Orthorhombic La3Pd4Ag4 from first principles

This crystal was modelled from La3Pd4Zn4 (Immm) by replacing Zn by Ag.

The geometry is from r2SCAN (our DFT code, 500 eV cutoff) under symmetry constraints. Values from the hybrid HSE06 (our DFT code), PBEsol (our DFT code) and the machine-learned potential SevenNet-0 follow a separate relaxation.

Computing times, on virtual CPUs of a shared AMD EPYC server
Method | k-points | One run
r2SCAN (our DFT code) | 7×7×7 | 1.9 min on 1 CPU
PBEsol (our DFT code) | 7×7×7 | 82 s on 1 CPU
r2SCAN+D3(BJ)-ATM+SOC (our DFT code) | 7×7×7 | 91 s on 4 CPUs
OFR2 (VASP) | 7×7×7 | not given
HSE06 (our DFT code) | 7×7×7 | 51 s on 16 CPUs
SevenNet-0 | n/a | under 1 s on 1 CPU
One run is the wall time to compute the 11-atom cell from scratch, at fixed geometry with those k-points, plus any analysis of its bands, orbitals and charges, which differs between methods.

A machine-learned potential finds that this structure, once disturbed, distorts and gains at least 35 meV per atom. HSE06 tends to make a metal's bands too wide and its moments too large, so a GGA is often nearer to measurement. The density of states is a broadened average over interpolated bands, and can be 20% or more from the value at the Fermi level itself.

data_La3Pd4Ag4
_symmetry_space_group_name_H-M 'Immm'
_symmetry_Int_Tables_number 71
_cell_length_a 4.27
_cell_length_b 7.66
_cell_length_c 14.794
_cell_angle_alpha 90
_cell_angle_beta 90
_cell_angle_gamma 90
loop_
_atom_site_label
_atom_site_fract_x
_atom_site_fract_y
_atom_site_fract_z
Ag1 0 0.3092 0.3283
Pd1 0 0.1836 0.5
Pd2 0 0 0.2252
La1 0 0 0
La2 0 0.5 0.1293

At 0 K, PBEsol finds no imaginary vibration at the zone centre, though SevenNet-0 finds a vibration that is very soft or unstable.

Property | r2SCAN | HSE06 | PBEsol | SevenNet-0
Formation energy (eV/atom) | −0.539 | −0.608 | −0.478 | −0.540
Volume per atom (Å³) | 22.00 | 22.31 | 21.22 | 22.25
Bulk modulus (GPa) | 87 | n/a | 95 | 82
Density of states within 0.4 eV of E_F (states/eV per atom) | 0.47 | 0.41 | 0.49 | n/a
Shear modulus (GPa) | 19 | n/a | 20 | 15
Debye temperature from elasticity (K) | 177 | n/a | 181 | 157
Highest phonon at Γ (cm⁻¹) | n/a | n/a | 196 | 177

It has no band gap in r2SCAN. It has none in HSE06 either.